VCo2Au (P63mc)

The starting structure is that of NbCo3 (P63mc), with Nb replaced by V, and the Co on one of its sites replaced by Au.

Method
VASP relaxed the atoms and the lattice in PBE, with PBE PAW potentials (V_pv, Co, Au), a 520 eV cutoff, Gaussian smearing of 0.1 eV and 6×6×2 k-points along the computed cell's own vectors. The spins are collinear and spin–orbit coupling is left out, so no moment has an orbital part. An atom's moment is the part within a sphere round it, so the atoms' moments needn't add up to the cell's. In a test, such moments on V to Ni lay typically 0.2 to 0.4 μB from measured ordered moments.

Computing times, on virtual CPUs of a shared Intel Xeon server
Method | k-points | Work | Runs | Total CPU time
PBE (VASP) | 6×6×2 | 1 cell of 24 atoms, relaxed | 3 | 4.8 h
A total includes any relaxation, mostly from another method's geometry, and further runs for band edges, spin states, other properties or references, whose cells and meshes can differ.

A machine-learned potential finds that the relaxed structure, once disturbed, distorts and gains about 259 meV per atom or more. The PBE formation energy is against the pure elements, each relaxed by the same method, and has no fitted corrections. In a test on known compounds, such values lay typically 0.05 eV per atom from measured enthalpies, and over 0.18 in one case of ten.

Structure
The crystal is hexagonal (P63mc). Its 24-atom cell in JSON:
{"lattice_angstrom": [[5.1133, 0.0, 0.0], [-2.5567, 4.4283, 0.0], [0.0, 0.0, 15.2318]], "species": ["V", "V", "V", "V", "V", "V", "Co", "Co", "Co", "Co", "Co", "Co", "Co", "Co", "Co", "Co", "Co", "Co", "Au", "Au", "Au", "Au", "Au", "Au"], "fractional": [[0.6667, 0.3333, 0.1749], [0.0, 0.0, 0.8939], [0.0, 0.0, 0.1031], [0.0, 0.0, 0.3939], [0.3333, 0.6667, 0.6749], [0.0, 0.0, 0.6031], [0.1547, 0.3094, 0.2509], [0.3333, 0.6667, 0.8252], [0.1547, 0.8453, 0.2509], [0.8453, 0.6906, 0.7509], [0.3333, 0.6667, 0.3591], [0.8453, 0.1547, 0.7509], [0.6906, 0.8453, 0.2509], [0.6667, 0.3333, 0.3252], [0.6667, 0.3333, 0.6414], [0.3094, 0.1547, 0.7509], [0.3333, 0.6667, 0.1414], [0.6667, 0.3333, 0.8591], [0.9999, 0.4999, 0.4999], [0.5001, 0.4999, 0.4999], [0.0001, 0.5001, 0.9999], [0.5001, 0.0001, 0.4999], [0.4999, 0.5001, 0.9999], [0.4999, 0.9999, 0.9999]]}

Spin moments in μB, in the same order of atoms:
PBE: −1.39 1.51 1.89 1.51 −1.39 1.89 1.46 1.49 1.46 1.46 1.66 1.46 1.46 1.49 1.63 1.46 1.63 1.66 0.05 0.05 0.05 0.05 0.05 0.05

Results
Property | Method and value
Net spin moment of the 24-atom cell | PBE gives 22.98 μB
Formation energy | PBE gives 0.343 eV/atom
Volume | PBE gives 14.37 Å³ per atom

In PBE the state given has antiparallel spins that don't cancel, and no gap or one of under 0.1 eV. Its spins started with sizes of 2.5 μB on V and 2.5 μB on Co. The crystal was relaxed from a start with parallel spins. No other order was tried, so the true one is left open. The relaxation kept the symmetry of the atoms and their starting spins. Any distortions of under 0.02 Å were then averaged out.

As the formation energy is positive, the crystal is unstable against its elements in this method.